Tetragonal BaPbHf2S6 from first principles

BaPbHf2S6 was derived from SrPbTi2S6 (P4/mmm; itself made from SrTiO3 by substitution) by replacing Sr by Ba, then replacing Ti by Hf.

Method
Structure relaxed by PBEsol in the program VASP. Also run on that structure: revTPSS (VASP). Relaxed separately: the machine-learned potential MACE-MPA-0.

Computing times, on virtual CPUs of a shared server
Method | k-points | One run
PBEsol (VASP) | 7×7×4 | 2.1 min on 4 CPUs
revTPSS (VASP) | 7×7×4 | 4.3 min on 8 CPUs
MACE-MPA-0 | n/a | under 1 s on 1 CPU
One run is the wall time to compute the 10-atom cell from scratch, at fixed geometry with those k-points, plus any analysis of its bands, orbitals and charges, which differs between methods.

A machine-learned potential finds that this structure, once disturbed, distorts and gains at least 98 meV per atom. Spin-orbit coupling is left out of the properties listed below, though the crystal holds Pb. The formation energy's elemental references include the S8 molecule.

Structure
The crystal is tetragonal (P4/mmm). Its primitive cell in POSCAR format:
BaPbHf2S6
1.0
4.9234 0 0
0 4.9234 0
0 0 9.835
S Hf Ba Pb
6 2 1 1
Direct
0 0.5 0.2448
0.5 0 0.2448
0.5 0.5 0
0 0.5 0.7552
0.5 0 0.7552
0.5 0.5 0.5
0.5 0.5 0.2484
0.5 0.5 0.7516
0 0 0.5
0 0 0

Hf has 6 S at 2.44 to 2.47 Å.

Stability
At 0 K, MACE-MPA-0 finds it unstable, with imaginary vibration at the zone centre (down to 89i cm⁻¹).

Properties
Property | PBEsol | MACE-MPA-0 | revTPSS
Band gap (eV) | 0.57 | n/a | 0.70
Formation energy (eV/atom) | −1.407 | −1.370 | n/a
Volume per atom (Å³) | 23.84 | 24.53 | n/a
Harmonic-mean electron mass (m_e) | 0.236 | n/a | n/a

In PBEsol the gap is indirect; the valence edge is mainly S p; the conduction edge is mainly Hf d.